Relaxed structures: Rh3IrO8

In Rh3IrO8, one Rh atom in 6 (site 1 of 2) was replaced by Al or In. All runs used one cell of 24 atoms, in which the atoms and the lattice relaxed.

Rh3IrO8 (C2/m), relaxed in PBE (VASP):
{"group": "C2/m", "cell": {"a": 9.067, "b": 6.259, "c": 4.535, "beta": 90.28}, "sites": [["Ir", "2a", 0, 0, 0], ["O", "4i", 0.1525, 0, 0.304], ["O", "4i", 0.1537, 0.5, 0.308], ["O", "8j", 0.0959, 0.2491, 0.808], ["Rh", "2b", 0, 0.5, 0], ["Rh", "4f", 0.25, 0.25, 0.5]]}

Al substituting for Rh (site 1 of 2) in Rh3IrO8 (C2/m), 1 in 6, relaxed in PBE (VASP):
24
Lattice="-0.0019 -6.1963 -0.0017 -4.5049 3.0956 -4.5072 4.534 3.0983 -4.5344" pbc="T T T"
O -0.826 1.541 -8.154
O 1.425 3.152 -7.64
O -1.354 -0.003 -5.885
O -1.363 3.095 -5.904
O 3.15 3.153 -5.914
O -3.618 -1.559 -5.362
O 0.915 -1.543 -5.424
O 0.889 1.543 -5.397
Ir 0.014 -0.001 -4.522
Rh 0.015 3.097 -4.521
O 3.645 1.556 -3.681
O -0.862 -1.546 -3.646
O -0.888 1.541 -3.619
O 1.381 0 -3.158
O -3.123 -3.156 -3.129
O 1.391 -3.098 -3.14
Rh -2.253 -1.55 -2.254
Rh 2.266 -1.549 -2.268
Al -2.252 1.548 -2.254
Rh 2.267 1.549 -2.267
O -1.398 -3.154 -1.403
O 0.853 -1.543 -0.889
Rh -0.001 -3.098 -0.001
Ir 0 0 0

In substituting for Rh (site 1 of 2) in Rh3IrO8 (C2/m), 1 in 6, relaxed in PBE (VASP):
24
Lattice="0.0031 -6.3285 -0.0024 -4.5593 3.1647 -4.5571 4.6023 3.1603 -4.6031" pbc="T T T"
O -0.778 4.754 -8.227
O -1.364 -0.002 -5.96
O 3.244 3.051 -5.956
O -1.381 3.163 -5.987
O 0.907 1.572 -5.47
O 0.842 -1.582 -5.402
O -3.627 1.593 -5.382
Ir 0.023 -0.002 -4.581
Rh 0.022 3.163 -4.58
O 3.673 -1.597 -3.78
O -0.795 1.579 -3.761
O -0.861 -1.576 -3.692
O 1.427 -3.166 -3.175
O -3.198 -3.055 -3.207
O -3.19 -0.112 -3.19
O 1.41 -0.002 -3.203
Rh -2.278 -1.582 -2.28
Rh 2.303 -1.584 -2.303
In -2.28 1.582 -2.279
Rh 2.301 1.58 -2.302
O -1.366 -3.052 -1.369
O 0.824 -4.758 -0.936
Rh 0.002 -3.164 -0.001
Ir 0 0 0
